Crystal record: BiSbGeO5 (Cm)

BiSbGeO5 was built from Bi2GeO5 (Cmc21) by replacing 50% of the Bi by Sb in an ordered pattern.

How was it computed?
Structure relaxed by r2SCAN in our DFT code. Also run on that structure: the hybrid HSE06 (VASP). Relaxed separately: PBEsol (our DFT code).

Computing times, on virtual CPUs of a shared AMD EPYC server
Method | k-points | One run
r2SCAN (our DFT code) | 5×5×5 | 3.8 min on 1 CPU
PBEsol (our DFT code) | 5×5×5 | 2.3 min on 1 CPU
r2SCAN+D3(BJ) (our DFT code) | 5×5×5 | 2.9 min on 1 CPU
DD-PBE0 (VASP) | 3×3×3 | not given
HSE06 (VASP) | 3×3×3 | not given
One run is the wall time to compute the 16-atom cell from scratch, at fixed geometry with those k-points, plus any analysis of its bands, orbitals and charges, which differs between methods. One run of DD-PBE0 (VASP) leaves out the run for its permittivity.

Spin-orbit coupling is left out of the properties listed below, though the crystal holds Bi and Sb.

Where are the atoms?
data_BiSbGeO5
_symmetry_space_group_name_H-M 'Cm'
_symmetry_Int_Tables_number 8
_cell_length_a 5.398
_cell_length_b 15.904
_cell_length_c 5.429
_cell_angle_alpha 90
_cell_angle_beta 91.4
_cell_angle_gamma 90
loop_
_atom_site_label
_atom_site_fract_x
_atom_site_fract_y
_atom_site_fract_z
O1 0.435 0 0.7568
O2 0.5841 0 0.2693
O3 0.1502 0.0929 0.4024
O4 0.3538 0.4066 0.9145
O5 0.0515 0.2355 0.7298
O6 0.4626 0.262 0.2215
Ge1 0.3111 0 0.452
Ge2 0.6929 0 0.964
Sb1 0.1924 0.166 0.027
Bi1 0.2779 0.3331 0.521

What does the calculation predict?
Band gap (eV): r2SCAN gives 2.85, HSE06 gives 3.52, PBEsol gives 2.25
Formation energy (eV/atom): r2SCAN gives −1.511, PBEsol gives −1.455
Volume per atom (Å³): r2SCAN gives 14.56, PBEsol gives 14.33
Mean static permittivity: PBEsol gives 36.4
Bulk modulus (GPa): PBEsol gives 62
Harmonic-mean electron mass (m_e): r2SCAN gives 0.525

In r2SCAN the valence edge is mainly O p and Sb s.

What is known of its stability?
At 0 K, r2SCAN finds a vibration that is very soft or unstable, though PBEsol finds no imaginary vibration at the zone centre. Its r2SCAN energy of mixing from Bi2GeO5 and Sb2GeO5 in the Cmc21 structure is +6 meV/atom.